Relaxed structures: PbMgSSe

Hydrostatic pressure was applied to PbMgSSe. The atoms and the lattice relaxed at each pressure.

PbMgSSe (R3m), relaxed in r2SCAN (VASP):
{"group": "R3m", "cell": {"a": 4.005, "c": 80.848}, "sites": [["Mg", "3a", 0, 0, 0.1891], ["Mg", "3a", 0, 0, 0.308], ["Mg", "3a", 0, 0, 0.558], ["Mg", "3a", 0, 0, 0.8174], ["Pb", "3a", 0, 0, 0.0627], ["Pb", "3a", 0, 0, 0.4441], ["Pb", "3a", 0, 0, 0.6845], ["Pb", "3a", 0, 0, 0.9345], ["S", "3a", 0, 0, 0.1343], ["S", "3a", 0, 0, 0.3739], ["S", "3a", 0, 0, 0.6247], ["S", "3a", 0, 0, 0.874], ["Se", "3a", 0, 0, 0.2436], ["Se", "3a", 0, 0, 0.5038], ["Se", "3a", 0, 0, 0.7537], ["Se", "3a", 0, 0, 0.9936]]}

PbMgSSe (R3m), relaxed in PBEsol (VASP):
{"group": "R3m", "cell": {"a": 3.981, "c": 79.968}, "sites": [["Mg", "3a", 0, 0, 0.1828], ["Mg", "3a", 0, 0, 0.4418], ["Mg", "3a", 0, 0, 0.6919], ["Mg", "3a", 0, 0, 0.8109], ["Pb", "3a", 0, 0, 0.0653], ["Pb", "3a", 0, 0, 0.3153], ["Pb", "3a", 0, 0, 0.556], ["Pb", "3a", 0, 0, 0.9373], ["S", "3a", 0, 0, 0.126], ["S", "3a", 0, 0, 0.3753], ["S", "3a", 0, 0, 0.626], ["S", "3a", 0, 0, 0.866], ["Se", "3a", 0, 0, 0.0062], ["Se", "3a", 0, 0, 0.2464], ["Se", "3a", 0, 0, 0.4964], ["Se", "3a", 0, 0, 0.7562]]}

PbMgSSe (R3m), at 2 GPa, relaxed in r2SCAN (VASP):
{"group": "R3m", "cell": {"a": 3.961, "c": 80.196}, "sites": [["Mg", "3a", 0, 0, 0.1892], ["Mg", "3a", 0, 0, 0.3079], ["Mg", "3a", 0, 0, 0.558], ["Mg", "3a", 0, 0, 0.8176], ["Pb", "3a", 0, 0, 0.0628], ["Pb", "3a", 0, 0, 0.4443], ["Pb", "3a", 0, 0, 0.6845], ["Pb", "3a", 0, 0, 0.9344], ["S", "3a", 0, 0, 0.1345], ["S", "3a", 0, 0, 0.3739], ["S", "3a", 0, 0, 0.6246], ["S", "3a", 0, 0, 0.874], ["Se", "3a", 0, 0, 0.2434], ["Se", "3a", 0, 0, 0.5038], ["Se", "3a", 0, 0, 0.7538], ["Se", "3a", 0, 0, 0.9934]]}

PbMgSSe (R3m), at 2 GPa, relaxed in PBEsol (VASP):
{"group": "R3m", "cell": {"a": 3.937, "c": 79.342}, "sites": [["Mg", "3a", 0, 0, 0.1892], ["Mg", "3a", 0, 0, 0.308], ["Mg", "3a", 0, 0, 0.5581], ["Mg", "3a", 0, 0, 0.8174], ["Pb", "3a", 0, 0, 0.0627], ["Pb", "3a", 0, 0, 0.4442], ["Pb", "3a", 0, 0, 0.6847], ["Pb", "3a", 0, 0, 0.9346], ["S", "3a", 0, 0, 0.1342], ["S", "3a", 0, 0, 0.3739], ["S", "3a", 0, 0, 0.6246], ["S", "3a", 0, 0, 0.874], ["Se", "3a", 0, 0, 0.2436], ["Se", "3a", 0, 0, 0.5037], ["Se", "3a", 0, 0, 0.7537], ["Se", "3a", 0, 0, 0.9936]]}

PbMgSSe (R3m), at 4 GPa, relaxed in r2SCAN (VASP):
{"group": "R3m", "cell": {"a": 3.922, "c": 79.631}, "sites": [["Mg", "3a", 0, 0, 0.1823], ["Mg", "3a", 0, 0, 0.4421], ["Mg", "3a", 0, 0, 0.6922], ["Mg", "3a", 0, 0, 0.8108], ["Pb", "3a", 0, 0, 0.0656], ["Pb", "3a", 0, 0, 0.3155], ["Pb", "3a", 0, 0, 0.5556], ["Pb", "3a", 0, 0, 0.9372], ["S", "3a", 0, 0, 0.1261], ["S", "3a", 0, 0, 0.3754], ["S", "3a", 0, 0, 0.6262], ["S", "3a", 0, 0, 0.8654], ["Se", "3a", 0, 0, 0.0067], ["Se", "3a", 0, 0, 0.2461], ["Se", "3a", 0, 0, 0.4961], ["Se", "3a", 0, 0, 0.7567]]}

PbMgSSe (R3m), at 4 GPa, relaxed in PBEsol (VASP):
{"group": "R3m", "cell": {"a": 3.896, "c": 78.864}, "sites": [["Mg", "3a", 0, 0, 0.1825], ["Mg", "3a", 0, 0, 0.442], ["Mg", "3a", 0, 0, 0.6921], ["Mg", "3a", 0, 0, 0.8108], ["Pb", "3a", 0, 0, 0.0655], ["Pb", "3a", 0, 0, 0.3154], ["Pb", "3a", 0, 0, 0.5557], ["Pb", "3a", 0, 0, 0.9372], ["S", "3a", 0, 0, 0.1261], ["S", "3a", 0, 0, 0.3754], ["S", "3a", 0, 0, 0.6262], ["S", "3a", 0, 0, 0.8656], ["Se", "3a", 0, 0, 0.0066], ["Se", "3a", 0, 0, 0.2462], ["Se", "3a", 0, 0, 0.4963], ["Se", "3a", 0, 0, 0.7566]]}

PbMgSSe (R3m), at 6 GPa, relaxed in r2SCAN (VASP):
{"group": "R3m", "cell": {"a": 3.887, "c": 79.138}, "sites": [["Mg", "3a", 0, 0, 0.1821], ["Mg", "3a", 0, 0, 0.4421], ["Mg", "3a", 0, 0, 0.6922], ["Mg", "3a", 0, 0, 0.8107], ["Pb", "3a", 0, 0, 0.0657], ["Pb", "3a", 0, 0, 0.3156], ["Pb", "3a", 0, 0, 0.5555], ["Pb", "3a", 0, 0, 0.9371], ["S", "3a", 0, 0, 0.1262], ["S", "3a", 0, 0, 0.3755], ["S", "3a", 0, 0, 0.6262], ["S", "3a", 0, 0, 0.8653], ["Se", "3a", 0, 0, 0.0068], ["Se", "3a", 0, 0, 0.2461], ["Se", "3a", 0, 0, 0.4961], ["Se", "3a", 0, 0, 0.7568]]}

PbMgSSe (R3m), at 6 GPa, relaxed in PBEsol (VASP):
{"group": "R3m", "cell": {"a": 3.859, "c": 78.428}, "sites": [["Mg", "3a", 0, 0, 0.1893], ["Mg", "3a", 0, 0, 0.3078], ["Mg", "3a", 0, 0, 0.5579], ["Mg", "3a", 0, 0, 0.8177], ["Pb", "3a", 0, 0, 0.0628], ["Pb", "3a", 0, 0, 0.4444], ["Pb", "3a", 0, 0, 0.6846], ["Pb", "3a", 0, 0, 0.9345], ["S", "3a", 0, 0, 0.1345], ["S", "3a", 0, 0, 0.3738], ["S", "3a", 0, 0, 0.6246], ["S", "3a", 0, 0, 0.8739], ["Se", "3a", 0, 0, 0.2433], ["Se", "3a", 0, 0, 0.5038], ["Se", "3a", 0, 0, 0.7538], ["Se", "3a", 0, 0, 0.9933]]}
